Fe2CoMnB4 (Pm)

Fe2CoMnB4 was modelled from Fe2CoNiB4 (Pm; itself made from FeB by substitution) by replacing Ni by Mn.

Method
Structure relaxed by PBEsol in the program VASP. Relaxed separately: the machine-learned potential PET-OMat-S.

Computing times, on virtual CPUs of a shared server
Method | k-points | One run
PBEsol (VASP) | 9×12×7 | 2.4 min on 12 CPUs
PET-OMat-S | n/a | under 1 s on 1 CPU
One run is the wall time to compute the 8-atom cell from scratch, at fixed geometry with those k-points, plus any analysis of its bands, orbitals and charges, which differs between methods.

The density of states is a broadened average over interpolated bands, and can be 20% or more from the value at the Fermi level itself. The formation energy's elemental references include antiferromagnetic fcc Mn. The spins were started parallel, and another order may lie lower.

Properties
Property | PBEsol | PET-OMat-S
Formation energy (eV/atom) | −0.470 | −0.392
Spin moment per atom (μB) | 0.52 | n/a
Volume per atom (Å³) | 7.78 | 8.02
Bulk modulus (GPa) | n/a | 251
Density of states at E_F (states/eV per atom) | 0.58 | n/a

It has no band gap in PBEsol, and the states at the Fermi level are mainly Fe d, Mn d and Co d.

Stability
At 0 K, PET-OMat-S finds no imaginary vibration in a supercell of 64 atoms.

Structure
data_Fe2CoMnB4
_symmetry_space_group_name_H-M 'Pm'
_symmetry_Int_Tables_number 6
_cell_length_a 3.96
_cell_length_b 2.974
_cell_length_c 5.285
_cell_angle_alpha 90
_cell_angle_beta 90.59
_cell_angle_gamma 90
loop_
_atom_site_label
_atom_site_fract_x
_atom_site_fract_y
_atom_site_fract_z
B1 0.8757 0.5 0.9584
B2 0.1164 0 0.029
B3 0.382 0 0.54
B4 0.6243 0.5 0.4733
Fe1 0.3756 0.5 0.8252
Fe2 0.6215 0 0.1852
Co1 0.8803 0 0.671
Mn1 0.1242 0.5 0.3179